ZrTaNb4N6 (P3m1)

The starting structure is that of NbN (P6_3/mmc), with 1/6 of the Nb replaced by Zr and 1/6 of the Nb replaced by Ta in one ordered arrangement.

PBEsol: plane-wave DFT (Quantum ESPRESSO), gave the structure
PET-MAD-S 1.6: machine-learned potential, relaxed for itself

Computing times, on virtual CPUs of a shared server
Method | k-points | One run
PBEsol (Quantum ESPRESSO) | 13×13×2 | 2.1 min on 8 CPUs
TPSS (VASP) | 13×13×2 | not given
PET-MAD-S 1.6 | n/a | under 1 s on 1 CPU
One run is the wall time to compute the 12-atom cell from scratch, at fixed geometry with those k-points, plus any analysis of its bands, orbitals and charges, which differs between methods.

The density of states is a broadened average over interpolated bands, and can be 20% or more from the value at the Fermi level itself.

The crystal is trigonal, P3m1 (No. 156), with a = 2.981 Å, c = 16.553 Å. Its sites are N 1a (0, 0, 0.1714), 1a (0, 0, 0.9955), 1a (0, 0, 0.5002), 1a (0, 0, 0.3346), 1a (0, 0, 0.8316), 1a (0, 0, 0.6667); Zr 1b (1/3, 2/3, 0.0836); Nb 1c (2/3, 1/3, 0.2510), 1c (2/3, 1/3, 0.5828), 1b (1/3, 2/3, 0.4172), 1c (2/3, 1/3, 0.9161); Ta 1b (1/3, 2/3, 0.7493).

Property | Method and value
Formation energy (eV/atom) | PBEsol gives −1.429, PET-MAD-S 1.6 gives −1.430
Volume per atom (Å³) | PBEsol gives 10.61, PET-MAD-S 1.6 gives 10.88
Bulk modulus (GPa) | PET-MAD-S 1.6 gives 244
Density of states within 0.4 eV of E_F (states/eV per atom) | PBEsol gives 0.25

It has no band gap in PBEsol, and the states at the Fermi level are mainly Nb d and Zr d.

At 0 K, PET-MAD-S 1.6 finds no imaginary vibration in a supercell of 48 atoms.